Crystal record: Y4O2IBr3 (Cm)

This crystal was derived from Y2OBr2 (C2/m) by replacing 25% of the Br by I in an ordered pattern.

We optimised the atoms and lattice with plane-wave r2SCAN+D3(BJ) in VASP, keeping the symmetry. We then ran the hybrid HSE06+D3(BJ) (VASP) on the result. For comparison we relaxed it with rev-vdW-DF2 (VASP).

Computing times, on virtual CPUs of a shared Intel Xeon server
Method | k-points | One run
r2SCAN+D3(BJ) (VASP) | 8×5×8 | 3.7 min on 16 CPUs
rev-vdW-DF2 (VASP) | 8×5×8 | 2.8 min on 12 CPUs
HSE06+D3(BJ) (VASP) | 5×3×5 | 44 min on 16 CPUs
One run is the wall time to compute the 10-atom cell from scratch, at fixed geometry with those k-points, plus any analysis of its bands, orbitals and charges, which differs between methods.

Spin-orbit coupling is left out of the properties listed below, though the crystal holds I. The formation energy's elemental references include the Br2 molecule and the I2 molecule. The density of states is a broadened average over interpolated bands, and can be 20% or more from the value at the Fermi level itself.

The crystal is monoclinic (Cm). Its primitive cell in POSCAR format:
Y4O2IBr3
1.0
0 3.9204 0
-0.7028 0 6.6495
10.1769 -1.9602 -0.1075
O I Br Y
2 1 3 4
Direct
0.2103 0.0724 0.4205
0.7931 0.928 0.5861
0.0772 0.6893 0.1544
0.9118 0.3081 0.8237
0.4169 0.8047 0.8339
0.5856 0.196 0.1712
0.1782 0.3784 0.3565
0.8239 0.6206 0.6477
0.3198 0.0977 0.6396
0.6832 0.9047 0.3663

Property | r2SCAN+D3(BJ) | HSE06+D3(BJ) | rev-vdW-DF2
Band gap (eV) | 0.13 | 0.44 | 0.00
Formation energy (eV/atom) | −2.577 | n/a | −2.423
Volume per atom (Å³) | 26.50 | n/a | 26.32
Density of states within 0.4 eV of E_F (states/eV per atom) | n/a | n/a | 0.52